Crystal record: Ag9Pt (Pmmm)

This crystal was built from Ag9Cu (Pmmm) by replacing Cu by Pt.

r2SCAN: meta-GGA DFT (our DFT code), gave the structure
HSE06: hybrid DFT (our DFT code), relaxed for itself
PBEsol: plane-wave DFT (our DFT code), relaxed for itself
PET-MAD-S 1.6: machine-learned potential, relaxed for itself

Computing times, on virtual CPUs of a shared AMD EPYC server
Method | k-points | One run
r2SCAN (our DFT code) | 10×8×2 | 80 s on 1 CPU
r2SCAN (VASP) | 10×8×2 | not given
PBEsol (our DFT code) | 10×8×2 | 56 s on 1 CPU
MGGAC (VASP) | 10×8×2 | not given
r2SCAN+SOC (our DFT code) | 10×8×2 | 52 s on 4 CPUs
HSE06 (our DFT code) | 10×8×2 | 46 s on 8 CPUs
PET-MAD-S 1.6 | n/a | under 1 s on 1 CPU
One run is the wall time to compute the 10-atom cell from scratch, at fixed geometry with those k-points, plus any analysis of its bands, orbitals and charges, which differs between methods.

HSE06 tends to make a metal's bands too wide and its moments too large, so a GGA is often nearer to measurement. The density of states is a broadened average over interpolated bands, and can be 20% or more from the value at the Fermi level itself. A review of the runs doubts the density of states, as the k-mesh, or the interpolation on it, may be too coarse.

Property | r2SCAN | HSE06 | PBEsol | PET-MAD-S 1.6
Formation energy (eV/atom) | −0.002 | −0.001 | 0.009 | −0.002
Volume per atom (Å³) | 17.01 | 17.36 | 16.43 | 17.18
Bulk modulus (GPa) | n/a | n/a | 131 | 93
Density of states at E_F (states/eV per atom) | 0.29 | 0.26 | 0.31 | n/a
Highest phonon at Γ (cm⁻¹) | n/a | n/a | 179 | 162

It has no band gap in r2SCAN. It has none in HSE06 either. The tight-binding model GFN1-xTB disagrees on the volume per atom, giving 18.72 Å³.

At 0 K, PBEsol finds no imaginary vibration at the zone centre.

The crystal is orthorhombic (Pmmm). Its primitive cell in fractional coordinates:
a, b, c = 2.886, 4.121, 14.301 Å; α, β, γ = 90°, 90°, 90°
Pt 0 0 0
Ag 0.5 0.5 0.5
Ag 0 0 0.1976
Ag 0 0 0.8024
Ag 0 0 0.3992
Ag 0 0 0.6008
Ag 0.5 0.5 0.0972
Ag 0.5 0.5 0.9028
Ag 0.5 0.5 0.2983
Ag 0.5 0.5 0.7017